Relaxed structures: CdGa4As4Se

In CdGa4As4Se, every As atom was replaced by P or Bi. Each began in the structure of CdGa4As4Se, and the atoms and the lattice relaxed within its symmetry.

CdGa4As4Se (R3m), relaxed in r2SCAN (VASP):
{"group": "R3m", "cell": {"a": 4.043, "c": 50.443}, "sites": [["As", "3a", 0, 0, 0.0517], ["As", "3a", 0, 0, 0.2456], ["As", "3a", 0, 0, 0.4497], ["As", "3a", 0, 0, 0.8476], ["Cd", "3a", 0, 0, 0.0004], ["Ga", "3a", 0, 0, 0.1967], ["Ga", "3a", 0, 0, 0.4008], ["Ga", "3a", 0, 0, 0.5944], ["Ga", "3a", 0, 0, 0.7987], ["Se", "3a", 0, 0, 0.6425]]}

CdGa4P4Se (R3m), relaxed in PBEsol (VASP):
{"group": "R3m", "cell": {"a": 3.894, "c": 48.94}, "sites": [["Cd", "3a", 0, 0, 0.9977], ["Ga", "3a", 0, 0, 0.2012], ["Ga", "3a", 0, 0, 0.4073], ["Ga", "3a", 0, 0, 0.5983], ["Ga", "3a", 0, 0, 0.8041], ["P", "3a", 0, 0, 0.1529], ["P", "3a", 0, 0, 0.5499], ["P", "3a", 0, 0, 0.7557], ["P", "3a", 0, 0, 0.9471], ["Se", "3a", 0, 0, 0.3579]]}

CdGa4Bi4Se (R3m), relaxed in PBEsol (VASP):
{"group": "R3m", "cell": {"a": 4.454, "c": 54.181}, "sites": [["Bi", "3a", 0, 0, 0.0473], ["Bi", "3a", 0, 0, 0.2497], ["Bi", "3a", 0, 0, 0.4481], ["Bi", "3a", 0, 0, 0.849], ["Cd", "3a", 0, 0, 0.9946], ["Ga", "3a", 0, 0, 0.1991], ["Ga", "3a", 0, 0, 0.3975], ["Ga", "3a", 0, 0, 0.5995], ["Ga", "3a", 0, 0, 0.7984], ["Se", "3a", 0, 0, 0.6449]]}

CdGa4P4Se (R3m), held on the lattice of CdGa4As4Se, relaxed in r2SCAN (VASP):
{"group": "R3m", "cell": {"a": 4.043, "c": 50.443}, "sites": [["Cd", "3a", 0, 0, 0.0019], ["Ga", "3a", 0, 0, 0.196], ["Ga", "3a", 0, 0, 0.4018], ["Ga", "3a", 0, 0, 0.5927], ["Ga", "3a", 0, 0, 0.7988], ["P", "3a", 0, 0, 0.053], ["P", "3a", 0, 0, 0.2444], ["P", "3a", 0, 0, 0.4502], ["P", "3a", 0, 0, 0.8472], ["Se", "3a", 0, 0, 0.642]]}

CdGa4P4Se (R3m), held on the lattice of CdGa4As4Se, relaxed in PBEsol (VASP):
{"group": "R3m", "cell": {"a": 4.038, "c": 50.255}, "sites": [["Cd", "3a", 0, 0, 0.0018], ["Ga", "3a", 0, 0, 0.196], ["Ga", "3a", 0, 0, 0.4015], ["Ga", "3a", 0, 0, 0.593], ["Ga", "3a", 0, 0, 0.7987], ["P", "3a", 0, 0, 0.0528], ["P", "3a", 0, 0, 0.2445], ["P", "3a", 0, 0, 0.45], ["P", "3a", 0, 0, 0.8472], ["Se", "3a", 0, 0, 0.6425]]}
